Monoclinic Hf4Ta3NbRe4 from first principles

This crystal was modelled from HfNbRe (Imma; itself made from HfMo2 by substitution) by replacing 75% of the Nb by Ta in an ordered pattern.

The geometry is from PBEsol (VASP, 450 eV cutoff) under symmetry constraints. Values from the machine-learned potential SevenNet-0 follow a separate relaxation.

Computing times, on virtual CPUs of a shared server
Method | k-points | One run
PBEsol (VASP) | 6×6×4 | 2.7 min on 6 CPUs
TPSS (VASP) | 6×6×4 | 3.9 min on 8 CPUs
SevenNet-0 | n/a | under 1 s on 1 CPU
One run is the wall time to compute the 12-atom cell from scratch, at fixed geometry with those k-points, plus any analysis of its bands, orbitals and charges, which differs between methods.

The density of states is a broadened average over interpolated bands, and can be 20% or more from the value at the Fermi level itself.

The crystal is monoclinic, P2/m (No. 10), with a = 5.466 Å, b = 5.285 Å, c = 7.501 Å, β = 90.1°. Its sites are Ta 1c (0, 0, 1/2), 1e (1/2, 1/2, 0), 1g (1/2, 0, 1/2); Nb 1b (0, 1/2, 0); Hf 2m (0.750, 0, 0.122), 2n (0.251, 1/2, 0.622); Re 4o (0.250, 0.250, 0.250).

Formation energy (eV/atom): PBEsol gives −0.325, SevenNet-0 gives −0.209
Volume per atom (Å³): PBEsol gives 18.06, SevenNet-0 gives 18.73
Bulk modulus (GPa): SevenNet-0 gives 195
Density of states within 0.4 eV of E_F (states/eV per atom): PBEsol gives 0.51

It has no band gap in PBEsol, and the states at the Fermi level are mainly Re d, Hf d and Ta d.

At 0 K, SevenNet-0 finds it unstable, with imaginary vibration at the zone centre (down to 33i cm⁻¹).